Computed properties of MgAgSeSO6 (Cm)

MgAgSeSO6 was derived from MgAgSe2O6 (C2/m) by replacing 50% of the Se by S in an ordered pattern.

The geometry is from r2SCAN (our DFT code, 500 eV cutoff) under symmetry constraints. Values from the hybrid HSE06 (our DFT code), PBEsol (our DFT code) and the machine-learned potential SevenNet-l3i5 follow a separate relaxation.

Computing times, on virtual CPUs of a shared AMD EPYC server
Method | k-points | One run
r2SCAN (our DFT code) | 7×7×5 | 1.9 min on 1 CPU
PBEsol (our DFT code) | 7×7×5 | 70 s on 1 CPU
rMS-RPBEl (VASP) | 7×7×5 | not given
r2SCAN+D3(BJ) (our DFT code) | 7×7×5 | 52 s on 1 CPU
HSE06 (our DFT code) | 7×7×5 | 1.8 min on 4 CPUs
SevenNet-l3i5 | n/a | under 1 s on 1 CPU
One run is the wall time to compute the 10-atom cell from scratch, at fixed geometry with those k-points, plus any analysis of its bands, orbitals and charges, which differs between methods.

The formation energy's elemental references include the S8 molecule. HSE06 tends to make a metal's bands too wide and its moments too large, so a GGA is often nearer to measurement. The density of states is a broadened average over interpolated bands, and can be 20% or more from the value at the Fermi level itself.

The crystal is monoclinic, Cm (No. 8), with a = 8.237 Å, b = 5.323 Å, c = 6.480 Å, β = 93.4°. Its sites are O 2a (0.243, 0, 0.580), 2a (0.760, 0, 0.446), 4b (0.021, 0.254, 0.250), 4b (0.472, 0.228, 0.744); Mg 2a (0.003, 0, 0.501); S 2a (0.354, 0, 0.769); Se 2a (0.656, 0, 0.223); Ag 2a (0.998, 0, 0.994).

Property | Method and value
Formation energy (eV/atom) | r2SCAN gives −1.241, HSE06 gives −1.101, PBEsol gives −1.199, SevenNet-l3i5 gives −1.181
Volume per atom (Å³) | r2SCAN gives 14.18, HSE06 gives 14.46, PBEsol gives 14.17, SevenNet-l3i5 gives 15.55
Bulk modulus (GPa) | PBEsol gives 53
Density of states within 0.4 eV of E_F (states/eV per atom) | r2SCAN gives 0.26, HSE06 gives 0.18, PBEsol gives 0.24
Shear modulus (GPa) | PBEsol gives 20
Debye temperature from elasticity (K) | PBEsol gives 312

It has no band gap in r2SCAN, and the states at the Fermi level are mainly O p and Ag d. It has none in HSE06 either.

At 0 K, r2SCAN finds no imaginary vibration at the zone centre, though SevenNet-l3i5 finds almost no stiffness against one strain.